Computed properties of La2Ni4InPb (P2/m)

This crystal was modelled from LaNi2In (Pmma) by making a 2 + 2 superlattice of In and Pb (100) planes.

How was it computed?
The geometry is from r2SCAN (VASP, 450 eV cutoff) under symmetry constraints. Values from PBEsol (VASP) and the machine-learned potential PET-OMat-S follow a separate relaxation.

Computing times, on virtual CPUs of a shared AMD EPYC server
Method | k-points | One run
r2SCAN (VASP) | 9×5×3 | 8.4 min on 16 CPUs
PBEsol (VASP) | 9×5×3 | 3.8 min on 16 CPUs
PET-OMat-S | n/a | under 1 s on 1 CPU
One run is the wall time to compute the 16-atom cell from scratch, at fixed geometry with those k-points, plus any analysis of its bands, orbitals and charges, which differs between methods.

The properties listed below are for a state with no moment on Ni. The density of states is a broadened average over interpolated bands, and can be 20% or more from the value at the Fermi level itself.

Where are the atoms?
{"space_group": "P2/m (No. 10)", "abc_angstrom": [7.257, 4.112, 10.645], "angles": [90, 90.45, 90], "sites": [["Ni", "2n", 0.0098, 0.5, 0.2492], ["Ni", "1b", 0, 0.5, 0], ["Ni", "1f", 0, 0.5, 0.5], ["Ni", "2m", 0.0899, 0, 0.627], ["Ni", "2m", 0.1063, 0, 0.1295], ["Pb", "2n", 0.3253, 0.5, 0.63], ["In", "2n", 0.3316, 0.5, 0.1233], ["La", "2m", 0.2756, 0, 0.3764], ["La", "2m", 0.7336, 0, 0.1208]]}

What does the calculation predict?
Property | Method and value
Formation energy (eV/atom) | r2SCAN gives −0.412, PBEsol gives −0.404, PET-OMat-S gives −0.400
Volume per atom (Å³) | r2SCAN gives 19.85, PBEsol gives 19.19, PET-OMat-S gives 19.96
Bulk modulus (GPa) | PET-OMat-S gives 73
Density of states within 0.4 eV of E_F (states/eV per atom) | r2SCAN gives 0.69, PBEsol gives 0.71

It has no band gap in r2SCAN. PBEsol in the program GPAW has no result, as it didn't converge within the allowed steps.

What is known of its stability?
At 0 K, PET-OMat-S finds no imaginary vibration in a supercell of 32 atoms.